Relaxed structures: Cd3SeTe2

Hydrostatic pressure was applied to Cd3SeTe2. The atoms and the lattice relaxed at each pressure.

Cd3SeTe2 (Imm2), at 2 GPa, relaxed in PBEsol (GPAW):
{"group": "Imm2", "cell": {"a": 4.43, "b": 13.279, "c": 6.232}, "sites": [["Cd", "2b", 0, 0.5, 0.0052], ["Cd", "4d", 0, 0.1588, 0.975], ["Se", "2a", 0, 0, 0.7312], ["Te", "4d", 0, 0.3346, 0.7371]]}

Cd3SeTe2 (Imm2), at 4 GPa, relaxed in PBEsol (GPAW):
{"group": "Imm2", "cell": {"a": 4.383, "b": 13.136, "c": 6.156}, "sites": [["Cd", "2b", 0, 0.5, 0.0055], ["Cd", "4d", 0, 0.1587, 0.975], ["Se", "2a", 0, 0, 0.7305], ["Te", "4d", 0, 0.3345, 0.7373]]}

Cd3SeTe2 (Imm2), at 8 GPa, relaxed in PBEsol (GPAW):
{"group": "Imm2", "cell": {"a": 4.312, "b": 12.912, "c": 6.02}, "sites": [["Cd", "2b", 0, 0.5, 0.0057], ["Cd", "4d", 0, 0.1581, 0.9752], ["Se", "2a", 0, 0, 0.7288], ["Te", "4d", 0, 0.3342, 0.7378]]}
